Orthorhombic Mn4Co2CuAuAl8 from first principles

This crystal was derived from Mn2CoAuAl4 (Pmmm; itself made from MnNiAl2 by substitution) by replacing 50% of the Au by Cu in an ordered pattern.

Structure relaxed by PBEsol in the program VASP. Relaxed separately: the machine-learned potential PET-OMat-S.

Computing times, on virtual CPUs of a shared server
Method | k-points | One run
PBEsol (VASP) | 6×6×6 | 4.1 min on 16 CPUs
PET-OMat-S | n/a | under 1 s on 1 CPU
One run is the wall time to compute the 16-atom cell from scratch, at fixed geometry with those k-points, plus any analysis of its bands, orbitals and charges, which differs between methods.

The formation energy's elemental references include antiferromagnetic fcc Mn. Bulk Mn4Co2CuAuAl8 was computed with parallel spins. At its relaxed geometry under PBEsol, one antiparallel start ends about 190 meV per magnetic atom higher, and no other order was tried.

Property | PBEsol | PET-OMat-S
Formation energy (eV/atom) | −0.334 | −0.347
Spin moment per atom (μB) | 0.53 | n/a
Volume per atom (Å³) | 12.71 | 13.18
Bulk modulus (GPa) | n/a | 140

It has no band gap in PBEsol, and the states at the Fermi level are mainly Mn d and Co d.

At 0 K, PET-OMat-S finds no imaginary vibration in a supercell of 64 atoms.

The crystal is orthorhombic (Fmmm). Its primitive cell in extended XYZ format, in Å:
16
Lattice="5.6378 0 0 2.8189 -5.6222 0 -2.8189 0 -6.4135" pbc="T T T"
Al 5.671 -4.288 -1.615
Al 2.785 -4.288 -1.615
Al 5.671 -4.288 -4.798
Al 2.785 -4.288 -4.798
Al 0.034 -1.335 -1.615
Al 2.785 -1.335 -1.615
Al 0.034 -1.335 -4.798
Al 2.785 -1.335 -4.798
Mn 4.228 -2.811 -0.013
Mn 4.228 -2.811 -6.4
Mn 1.409 0 0
Mn 4.228 0 0
Co 1.409 -5.62 -3.207
Co 1.409 -0.002 -3.207
Cu 1.409 -2.811 -3.207
Au 4.228 -2.811 -3.207